Relaxed structures: In3AlP2Sb2

The P and Sb atoms of In3AlP2Sb2 were arranged in different patterns on the sites that they share. All patterns used one cell of 16 atoms with 8 of these sites, and the atoms and the lattice relaxed.

In3AlP2Sb2 (Fmm2), relaxed in r2SCAN (VASP):
{"group": "Fmm2", "cell": {"a": 8.618, "b": 8.69, "c": 12.255}, "sites": [["Al", "4a", 0, 0, 0.7672], ["In", "4a", 0, 0, 0.2577], ["In", "8b", 0.25, 0.25, 0.487], ["P", "8d", 0.2384, 0, 0.8703], ["Sb", "8c", 0, 0.235, 0.6302]]}

In3AlP2Sb2 (Cm), relaxed in r2SCAN (VASP):
{"group": "Cm", "cell": {"a": 12.156, "b": 8.657, "c": 8.684, "beta": 90.48}, "sites": [["Al", "2a", 0.2375, 0, 0.9742], ["Al", "2a", 0.2617, 0.5, 0.4869], ["In", "2a", 0.2372, 0.5, 0.024], ["In", "2a", 0.2609, 0, 0.5107], ["In", "4b", 0.0002, 0.2655, 0.2704], ["In", "4b", 0.4998, 0.2665, 0.7333], ["P", "2a", 0.1301, 0, 0.745], ["P", "2a", 0.1304, 0.5, 0.279], ["P", "4b", 0.3695, 0.2636, 0.4993], ["Sb", "2a", 0.1301, 0, 0.2416], ["Sb", "2a", 0.1308, 0.5, 0.7332], ["Sb", "4b", 0.3711, 0.2392, 0.9998]]}

In3AlP2Sb2 (Cm), relaxed in PBEsol (GPAW):
{"group": "Cm", "cell": {"a": 12.072, "b": 8.602, "c": 8.628, "beta": 90.43}, "sites": [["Al", "2a", 0.2373, 0, 0.9738], ["Al", "2a", 0.2618, 0.5, 0.4876], ["In", "2a", 0.2375, 0.5, 0.0246], ["In", "2a", 0.261, 0, 0.5101], ["In", "4b", 0.0002, 0.2654, 0.2702], ["In", "4b", 0.4998, 0.2661, 0.7333], ["P", "2a", 0.1294, 0, 0.7432], ["P", "2a", 0.13, 0.5, 0.2786], ["P", "4b", 0.3696, 0.2621, 0.4994], ["Sb", "2a", 0.1299, 0, 0.2417], ["Sb", "2a", 0.131, 0.5, 0.7347], ["Sb", "4b", 0.3714, 0.2395, 0.9999]]}

In3AlP2Sb2 (Pm), relaxed in r2SCAN (VASP):
{"group": "Pm", "cell": {"a": 7.492, "b": 8.656, "c": 7.527, "beta": 109.28}, "sites": [["Al", "1a", 0.2582, 0, 0.7758], ["Al", "1b", 0.7407, 0.5, 0.2222], ["In", "1a", 0.7435, 0, 0.23], ["In", "1b", 0.2569, 0.5, 0.7676], ["In", "2c", 0.2428, 0.2473, 0.2278], ["In", "2c", 0.7564, 0.2474, 0.7698], ["P", "1a", 0.6062, 0, 0.869], ["P", "1b", 0.632, 0.5, 0.8886], ["P", "2c", 0.1302, 0.2364, 0.8691], ["Sb", "1a", 0.1334, 0, 0.3982], ["Sb", "1b", 0.1091, 0.5, 0.3683], ["Sb", "2c", 0.6306, 0.2619, 0.3734]]}

In3AlP2Sb2 (Pm), relaxed in PBEsol (GPAW):
{"group": "Pm", "cell": {"a": 7.439, "b": 8.596, "c": 7.476, "beta": 109.27}, "sites": [["Al", "1a", 0.2585, 0, 0.7761], ["Al", "1b", 0.7406, 0.5, 0.2219], ["In", "1a", 0.7438, 0, 0.2298], ["In", "1b", 0.2565, 0.5, 0.7681], ["In", "2c", 0.2427, 0.2475, 0.2281], ["In", "2c", 0.7566, 0.2477, 0.7696], ["P", "1a", 0.608, 0, 0.8689], ["P", "1b", 0.6308, 0.5, 0.8861], ["P", "2c", 0.1296, 0.2378, 0.8691], ["Sb", "1a", 0.1333, 0, 0.3983], ["Sb", "1b", 0.1097, 0.5, 0.3697], ["Sb", "2c", 0.6305, 0.2615, 0.3737]]}

In3AlP2Sb2 (Amm2), relaxed in r2SCAN (VASP):
{"group": "Amm2", "cell": {"a": 8.688, "b": 8.673, "c": 12.188}, "sites": [["Al", "2a", 0, 0, 0.2523], ["Al", "2b", 0.5, 0, 0.7454], ["In", "2a", 0, 0, 0.7683], ["In", "2b", 0.5, 0, 0.233], ["In", "8f", 0.2291, 0.2366, 0], ["P", "4c", 0.2265, 0, 0.1306], ["P", "4d", 0, 0.2361, 0.3684], ["Sb", "4c", 0.2498, 0, 0.6284], ["Sb", "4e", 0.5, 0.2408, 0.8729]]}

In3AlP2Sb2 (Amm2), relaxed in PBEsol (GPAW):
{"group": "Amm2", "cell": {"a": 8.628, "b": 8.614, "c": 12.107}, "sites": [["Al", "2a", 0, 0, 0.2523], ["Al", "2b", 0.5, 0, 0.7453], ["In", "2a", 0, 0, 0.7686], ["In", "2b", 0.5, 0, 0.2326], ["In", "8f", 0.2294, 0.2365, 0], ["P", "4c", 0.228, 0, 0.1304], ["P", "4d", 0, 0.2367, 0.3687], ["Sb", "4c", 0.249, 0, 0.6282], ["Sb", "4e", 0.5, 0.2416, 0.8732]]}
